Relaxed structures: Sr5Bi2O2

In Sr5Bi2O2, one O atom in 8 was replaced by F, S or Cl. All runs used one cell of 36 atoms, in which the atoms and the lattice relaxed.

Sr5Bi2O2 (P4/mmm), relaxed in r2SCAN+D3(BJ):
{"group": "P4/mmm", "cell": {"a": 5.061, "c": 10.005}, "sites": [["Bi", "1c", 0.5, 0.5, 0], ["Bi", "1d", 0.5, 0.5, 0.5], ["O", "2g", 0, 0, 0.2405], ["Sr", "1a", 0, 0, 0], ["Sr", "4i", 0, 0.5, 0.2794]]}

F substituting for O in Sr5Bi2O2 (P4/mmm), 1 in 8, relaxed in r2SCAN:
{"group": "I4mm", "cell": {"a": 10.24, "c": 20.079}, "sites": [["Bi", "8c", 0.2484, 0.2484, 0.9981], ["Bi", "8c", 0.2494, 0.2494, 0.7506], ["F", "2a", 0, 0, 0.8781], ["O", "2a", 0, 0, 0.1196], ["O", "2a", 0, 0, 0.3798], ["O", "2a", 0, 0, 0.6203], ["O", "4b", 0, 0.5, 0.1206], ["O", "4b", 0, 0.5, 0.379], ["Sr", "2a", 0, 0, 0.0029], ["Sr", "2a", 0, 0, 0.5009], ["Sr", "4b", 0, 0.5, 0.001], ["Sr", "8d", 0, 0.2453, 0.3617], ["Sr", "8d", 0, 0.2497, 0.6393], ["Sr", "8d", 0, 0.251, 0.1399], ["Sr", "8d", 0, 0.2648, 0.8598]]}

F substituting for O in Sr5Bi2O2 (P4/mmm), 1 in 8, relaxed in PBEsol:
{"group": "I4mm", "cell": {"a": 10.135, "c": 19.875}, "sites": [["Bi", "8c", 0.2485, 0.2485, 0.9982], ["Bi", "8c", 0.2495, 0.2495, 0.7506], ["F", "2a", 0, 0, 0.8777], ["O", "2a", 0, 0, 0.1197], ["O", "2a", 0, 0, 0.3795], ["O", "2a", 0, 0, 0.6207], ["O", "4b", 0, 0.5, 0.1208], ["O", "4b", 0, 0.5, 0.3787], ["Sr", "2a", 0, 0, 0.0028], ["Sr", "2a", 0, 0, 0.5009], ["Sr", "4b", 0, 0.5, 0.001], ["Sr", "8d", 0, 0.2454, 0.3618], ["Sr", "8d", 0, 0.2498, 0.6392], ["Sr", "8d", 0, 0.251, 0.1398], ["Sr", "8d", 0, 0.2645, 0.8598]]}

F substituting for O in Sr5Bi2O2 (P4/mmm), 1 in 8, relaxed in r2SCAN+D3(BJ):
{"group": "I4mm", "cell": {"a": 10.16, "c": 19.956}, "sites": [["Bi", "8c", 0.2483, 0.2483, 0.9982], ["Bi", "8c", 0.2492, 0.2492, 0.7506], ["F", "2a", 0, 0, 0.8778], ["O", "2a", 0, 0, 0.12], ["O", "2a", 0, 0, 0.3794], ["O", "2a", 0, 0, 0.6204], ["O", "4b", 0, 0.5, 0.1209], ["O", "4b", 0, 0.5, 0.3787], ["Sr", "2a", 0, 0, 0.0031], ["Sr", "2a", 0, 0, 0.5006], ["Sr", "4b", 0, 0.5, 0.0009], ["Sr", "8d", 0, 0.2458, 0.3612], ["Sr", "8d", 0, 0.2497, 0.6394], ["Sr", "8d", 0, 0.2511, 0.1403], ["Sr", "8d", 0, 0.2639, 0.8597]]}

S substituting for O in Sr5Bi2O2 (P4/mmm), 1 in 8, relaxed in r2SCAN:
{"group": "I4mm", "cell": {"a": 10.331, "c": 20.167}, "sites": [["Bi", "8c", 0.2437, 0.2437, 0.2498], ["Bi", "8c", 0.2482, 0.2482, 0.5013], ["O", "2a", 0, 0, 0.1191], ["O", "2a", 0, 0, 0.3834], ["O", "2a", 0, 0, 0.6234], ["O", "4b", 0, 0.5, 0.1211], ["O", "4b", 0, 0.5, 0.3812], ["S", "2a", 0, 0, 0.8624], ["Sr", "2a", 0, 0, 0.0023], ["Sr", "2a", 0, 0, 0.5047], ["Sr", "4b", 0, 0.5, 0.0018], ["Sr", "8d", 0, 0.2429, 0.3645], ["Sr", "8d", 0, 0.2495, 0.1392], ["Sr", "8d", 0, 0.2502, 0.6414], ["Sr", "8d", 0, 0.2729, 0.853]]}

S substituting for O in Sr5Bi2O2 (P4/mmm), 1 in 8, relaxed in PBEsol:
{"group": "I4mm", "cell": {"a": 10.23, "c": 19.952}, "sites": [["Bi", "8c", 0.2435, 0.2435, 0.2499], ["Bi", "8c", 0.2485, 0.2485, 0.5011], ["O", "2a", 0, 0, 0.119], ["O", "2a", 0, 0, 0.3833], ["O", "2a", 0, 0, 0.6238], ["O", "4b", 0, 0.5, 0.1215], ["O", "4b", 0, 0.5, 0.3811], ["S", "2a", 0, 0, 0.8612], ["Sr", "2a", 0, 0, 0.0017], ["Sr", "2a", 0, 0, 0.5048], ["Sr", "4b", 0, 0.5, 0.0019], ["Sr", "8d", 0, 0.2429, 0.3647], ["Sr", "8d", 0, 0.2494, 0.1389], ["Sr", "8d", 0, 0.2503, 0.6416], ["Sr", "8d", 0, 0.2728, 0.8531]]}

S substituting for O in Sr5Bi2O2 (P4/mmm), 1 in 8, relaxed in r2SCAN+D3(BJ):
{"group": "I4mm", "cell": {"a": 10.276, "c": 20.027}, "sites": [["Bi", "8c", 0.2436, 0.2436, 0.2498], ["Bi", "8c", 0.2484, 0.2484, 0.5011], ["O", "2a", 0, 0, 0.1193], ["O", "2a", 0, 0, 0.3831], ["O", "2a", 0, 0, 0.6239], ["O", "4b", 0, 0.5, 0.1216], ["O", "4b", 0, 0.5, 0.381], ["S", "2a", 0, 0, 0.8614], ["Sr", "2a", 0, 0, 0.0019], ["Sr", "2a", 0, 0, 0.5047], ["Sr", "4b", 0, 0.5, 0.0019], ["Sr", "8d", 0, 0.2431, 0.3644], ["Sr", "8d", 0, 0.2494, 0.1391], ["Sr", "8d", 0, 0.2503, 0.6417], ["Sr", "8d", 0, 0.2728, 0.853]]}

Cl substituting for O in Sr5Bi2O2 (P4/mmm), 1 in 8, relaxed in r2SCAN:
{"group": "I4mm", "cell": {"a": 10.356, "c": 20.081}, "sites": [["Bi", "8c", 0.2468, 0.2468, 0.2506], ["Bi", "8c", 0.2491, 0.2491, 0.9989], ["Cl", "2a", 0, 0, 0.8595], ["O", "2a", 0, 0, 0.1199], ["O", "2a", 0, 0, 0.3821], ["O", "2a", 0, 0, 0.6227], ["O", "4b", 0, 0.5, 0.1216], ["O", "4b", 0, 0.5, 0.3803], ["Sr", "2a", 0, 0, 0.005], ["Sr", "2a", 0, 0, 0.504], ["Sr", "4b", 0, 0.5, 0.0023], ["Sr", "8d", 0, 0.241, 0.3646], ["Sr", "8d", 0, 0.2502, 0.6403], ["Sr", "8d", 0, 0.2508, 0.14], ["Sr", "8d", 0, 0.2786, 0.8552]]}

Cl substituting for O in Sr5Bi2O2 (P4/mmm), 1 in 8, relaxed in PBEsol:
{"group": "I4mm", "cell": {"a": 10.255, "c": 19.861}, "sites": [["Bi", "8c", 0.2467, 0.2467, 0.2506], ["Bi", "8c", 0.249, 0.249, 0.9988], ["Cl", "2a", 0, 0, 0.8581], ["O", "2a", 0, 0, 0.1198], ["O", "2a", 0, 0, 0.3819], ["O", "2a", 0, 0, 0.6232], ["O", "4b", 0, 0.5, 0.122], ["O", "4b", 0, 0.5, 0.3802], ["Sr", "2a", 0, 0, 0.0043], ["Sr", "2a", 0, 0, 0.5041], ["Sr", "4b", 0, 0.5, 0.0024], ["Sr", "8d", 0, 0.2412, 0.3648], ["Sr", "8d", 0, 0.2502, 0.6404], ["Sr", "8d", 0, 0.2507, 0.1398], ["Sr", "8d", 0, 0.2781, 0.8555]]}

Cl substituting for O in Sr5Bi2O2 (P4/mmm), 1 in 8, relaxed in r2SCAN+D3(BJ):
{"group": "I4mm", "cell": {"a": 10.3, "c": 19.943}, "sites": [["Bi", "8c", 0.2468, 0.2468, 0.2506], ["Bi", "8c", 0.2489, 0.2489, 0.9988], ["Cl", "2a", 0, 0, 0.8584], ["O", "2a", 0, 0, 0.1201], ["O", "2a", 0, 0, 0.3818], ["O", "2a", 0, 0, 0.6232], ["O", "4b", 0, 0.5, 0.1221], ["O", "4b", 0, 0.5, 0.3801], ["Sr", "2a", 0, 0, 0.0045], ["Sr", "2a", 0, 0, 0.5039], ["Sr", "4b", 0, 0.5, 0.0024], ["Sr", "8d", 0, 0.2414, 0.3645], ["Sr", "8d", 0, 0.2502, 0.6405], ["Sr", "8d", 0, 0.2507, 0.14], ["Sr", "8d", 0, 0.2781, 0.8554]]}
